Relaxed structures: PdNi4AlP

In PdNi4AlP, one Al atom in 4 was replaced by Ga or Ge. All runs used one cell of 28 atoms, in which the atoms and the lattice relaxed.

PdNi4AlP (P4/mmm), relaxed in PBEsol:
{"group": "P4/mmm", "cell": {"a": 3.61, "c": 6.328}, "sites": [["Al", "1c", 0.5, 0.5, 0], ["Ni", "4i", 0, 0.5, 0.298], ["P", "1b", 0, 0, 0.5], ["Pd", "1a", 0, 0, 0]]}

PdNi4AlP (P4/mmm), relaxed in r2SCAN+SOC:
{"group": "P4/mmm", "cell": {"a": 3.618, "c": 6.357}, "sites": [["Al", "1c", 0.5, 0.5, 0], ["Ni", "4i", 0, 0.5, 0.298], ["P", "1b", 0, 0, 0.5], ["Pd", "1a", 0, 0, 0]]}

PdNi4AlP (P4/mmm), relaxed in HSE06:
{"group": "P4/mmm", "cell": {"a": 3.605, "c": 6.37}, "sites": [["Al", "1c", 0.5, 0.5, 0], ["Ni", "4i", 0, 0.5, 0.2991], ["P", "1b", 0, 0, 0.5], ["Pd", "1a", 0, 0, 0]]}

PdNi4AlP (P4/mmm), relaxed in HISS:
{"group": "P4/mmm", "cell": {"a": 3.587, "c": 6.348}, "sites": [["Al", "1c", 0.5, 0.5, 0], ["Ni", "4i", 0, 0.5, 0.3002], ["P", "1b", 0, 0, 0.5], ["Pd", "1a", 0, 0, 0]]}

Ga substituting for Al in PdNi4AlP (P4/mmm), 1 in 4, relaxed in r2SCAN:
{"group": "I4/mmm", "cell": {"a": 7.241, "c": 12.714}, "sites": [["Al", "2a", 0, 0, 0], ["Al", "4c", 0, 0.5, 0], ["Ga", "2b", 0, 0, 0.5], ["Ni", "16n", 0, 0.25, 0.1492], ["Ni", "16n", 0, 0.2507, 0.351], ["P", "8f", 0.25, 0.25, 0.25], ["Pd", "8h", 0.2489, 0.2489, 0]]}

Ga substituting for Al in PdNi4AlP (P4/mmm), 1 in 4, relaxed in PBEsol:
{"group": "I4/mmm", "cell": {"a": 7.225, "c": 12.657}, "sites": [["Al", "2a", 0, 0, 0], ["Al", "4c", 0, 0.5, 0], ["Ga", "2b", 0, 0, 0.5], ["Ni", "16n", 0, 0.2501, 0.1492], ["Ni", "16n", 0, 0.2505, 0.351], ["P", "8f", 0.25, 0.25, 0.25], ["Pd", "8h", 0.2489, 0.2489, 0]]}

Ga substituting for Al in PdNi4AlP (P4/mmm), 1 in 4, relaxed in r2SCAN+SOC:
{"group": "I4/mmm", "cell": {"a": 7.241, "c": 12.714}, "sites": [["Al", "2a", 0, 0, 0], ["Al", "4c", 0, 0.5, 0], ["Ga", "2b", 0, 0, 0.5], ["Ni", "16n", 0, 0.25, 0.1492], ["Ni", "16n", 0, 0.2507, 0.351], ["P", "8f", 0.25, 0.25, 0.25], ["Pd", "8h", 0.2489, 0.2489, 0]]}

Ga substituting for Al in PdNi4AlP (P4/mmm), 1 in 4, relaxed in HSE06:
{"group": "I4/mmm", "cell": {"a": 7.217, "c": 12.748}, "sites": [["Al", "2a", 0, 0, 0], ["Al", "4c", 0, 0.5, 0], ["Ga", "2b", 0, 0, 0.5], ["Ni", "16n", 0, 0.2499, 0.1498], ["Ni", "16n", 0, 0.2509, 0.3502], ["P", "8f", 0.25, 0.25, 0.25], ["Pd", "8h", 0.2487, 0.2487, 0]]}

Ga substituting for Al in PdNi4AlP (P4/mmm), 1 in 4, relaxed in HISS:
{"group": "I4/mmm", "cell": {"a": 7.18, "c": 12.703}, "sites": [["Al", "2b", 0, 0, 0.5], ["Al", "4c", 0, 0.5, 0], ["Ga", "2a", 0, 0, 0], ["Ni", "16n", 0, 0.25, 0.3498], ["Ni", "16n", 0, 0.2507, 0.1503], ["P", "8f", 0.25, 0.25, 0.25], ["Pd", "8h", 0.2489, 0.2489, 0.5]]}

Ge substituting for Al in PdNi4AlP (P4/mmm), 1 in 4, relaxed in r2SCAN:
{"group": "I4/mmm", "cell": {"a": 7.255, "c": 12.678}, "sites": [["Al", "2a", 0, 0, 0], ["Al", "4c", 0, 0.5, 0], ["Ge", "2b", 0, 0, 0.5], ["Ni", "16n", 0, 0.2497, 0.3516], ["Ni", "16n", 0, 0.2505, 0.1494], ["P", "8f", 0.25, 0.25, 0.25], ["Pd", "8h", 0.2482, 0.2482, 0]]}

Ge substituting for Al in PdNi4AlP (P4/mmm), 1 in 4, relaxed in PBEsol:
{"group": "I4/mmm", "cell": {"a": 7.238, "c": 12.621}, "sites": [["Al", "2b", 0, 0, 0.5], ["Al", "4c", 0, 0.5, 0], ["Ge", "2a", 0, 0, 0], ["Ni", "16n", 0, 0.2495, 0.1485], ["Ni", "16n", 0, 0.2506, 0.3506], ["P", "8f", 0.25, 0.25, 0.25], ["Pd", "8h", 0.2484, 0.2484, 0.5]]}

Ge substituting for Al in PdNi4AlP (P4/mmm), 1 in 4, relaxed in r2SCAN+SOC:
{"group": "I4/mmm", "cell": {"a": 7.255, "c": 12.68}, "sites": [["Al", "2b", 0, 0, 0.5], ["Al", "4c", 0, 0.5, 0], ["Ge", "2a", 0, 0, 0], ["Ni", "16n", 0, 0.2497, 0.1484], ["Ni", "16n", 0, 0.2505, 0.3506], ["P", "8f", 0.25, 0.25, 0.25], ["Pd", "8h", 0.2482, 0.2482, 0.5]]}

Ge substituting for Al in PdNi4AlP (P4/mmm), 1 in 4, relaxed in HSE06:
{"group": "I4/mmm", "cell": {"a": 7.226, "c": 12.717}, "sites": [["Al", "2a", 0, 0, 0], ["Al", "4c", 0, 0.5, 0], ["Ge", "2b", 0, 0, 0.5], ["Ni", "16n", 0, 0.2498, 0.3506], ["Ni", "16n", 0, 0.2505, 0.1498], ["P", "8f", 0.25, 0.25, 0.25], ["Pd", "8h", 0.2491, 0.2491, 0]]}

Ge substituting for Al in PdNi4AlP (P4/mmm), 1 in 4, relaxed in HISS:
{"group": "I4/mmm", "cell": {"a": 7.189, "c": 12.671}, "sites": [["Al", "2b", 0, 0, 0.5], ["Al", "4c", 0, 0.5, 0], ["Ge", "2a", 0, 0, 0], ["Ni", "16n", 0, 0.2496, 0.1499], ["Ni", "16n", 0, 0.2505, 0.3497], ["P", "8f", 0.25, 0.25, 0.25], ["Pd", "8h", 0.2496, 0.2496, 0.5]]}
